Relaxed structures: Ni4Al

In Ni4Al, every Ni atom was replaced by Cu, Pd or Pt. Each began in the structure of Ni4Al, and the atoms and the lattice relaxed within its symmetry.

Ni4Al (I4/m), relaxed in PBEsol (GPAW):
{"group": "I4/m", "cell": {"a": 5.526, "c": 3.552}, "sites": [["Al", "2a", 0, 0, 0], ["Ni", "8h", 0.0975, 0.6968, 0.5]]}

Ni4Al (I4/m), relaxed in MS-PBEl (VASP):
{"group": "I4/m", "cell": {"a": 5.533, "c": 3.558}, "sites": [["Al", "2a", 0, 0, 0], ["Ni", "8h", 0.0978, 0.6964, 0.5]]}

Cu4Al (I4/m), relaxed in r2SCAN (VASP):
{"group": "I4/m", "cell": {"a": 5.764, "c": 3.597}, "sites": [["Al", "2a", 0, 0, 0], ["Cu", "8h", 0.1013, 0.698, 0.5]]}

Cu4Al (I4/m), relaxed in PBEsol (GPAW):
{"group": "I4/m", "cell": {"a": 5.766, "c": 3.594}, "sites": [["Al", "2a", 0, 0, 0], ["Cu", "8h", 0.1012, 0.6977, 0.5]]}

Cu4Al (I4/m), relaxed in MS-PBEl (VASP):
{"group": "I4/m", "cell": {"a": 5.745, "c": 3.614}, "sites": [["Al", "2a", 0, 0, 0], ["Cu", "8h", 0.1009, 0.6987, 0.5]]}

Pd4Al (I4/m), relaxed in r2SCAN (VASP):
{"group": "I4/m", "cell": {"a": 6.112, "c": 3.923}, "sites": [["Al", "2a", 0, 0, 0], ["Pd", "8h", 0.1017, 0.7025, 0.5]]}

Pd4Al (I4/m), relaxed in PBEsol (GPAW):
{"group": "I4/m", "cell": {"a": 6.071, "c": 3.906}, "sites": [["Al", "2a", 0, 0, 0], ["Pd", "8h", 0.1015, 0.7015, 0.5]]}

Pd4Al (I4/m), relaxed in MS-PBEl (VASP):
{"group": "I4/m", "cell": {"a": 6.088, "c": 3.912}, "sites": [["Al", "2a", 0, 0, 0], ["Pd", "8h", 0.1014, 0.7018, 0.5]]}

Pt4Al (I4/m), relaxed in PBEsol (GPAW):
{"group": "I4/m", "cell": {"a": 6.127, "c": 3.952}, "sites": [["Al", "2a", 0, 0, 0], ["Pt", "8h", 0.103, 0.6999, 0.5]]}

Pt4Al (I4/m), relaxed in MS-PBEl (VASP):
{"group": "I4/m", "cell": {"a": 6.12, "c": 3.929}, "sites": [["Al", "2a", 0, 0, 0], ["Pt", "8h", 0.1027, 0.7, 0.5]]}

Pd4Al (I4/m), held on the lattice of Ni4Al, relaxed in r2SCAN (VASP):
{"group": "I4/m", "cell": {"a": 5.528, "c": 3.558}, "sites": [["Al", "2a", 0, 0, 0], ["Pd", "8h", 0.1022, 0.7023, 0.5]]}

Pd4Al (I4/m), held on the lattice of Ni4Al, relaxed in PBEsol (GPAW):
{"group": "I4/m", "cell": {"a": 5.526, "c": 3.552}, "sites": [["Al", "2a", 0, 0, 0], ["Pd", "8h", 0.1019, 0.702, 0.5]]}

Pd4Al (I4/m), held on the lattice of Ni4Al, relaxed in MS-PBEl (VASP):
{"group": "I4/m", "cell": {"a": 5.533, "c": 3.558}, "sites": [["Al", "2a", 0, 0, 0], ["Pd", "8h", 0.1018, 0.702, 0.5]]}
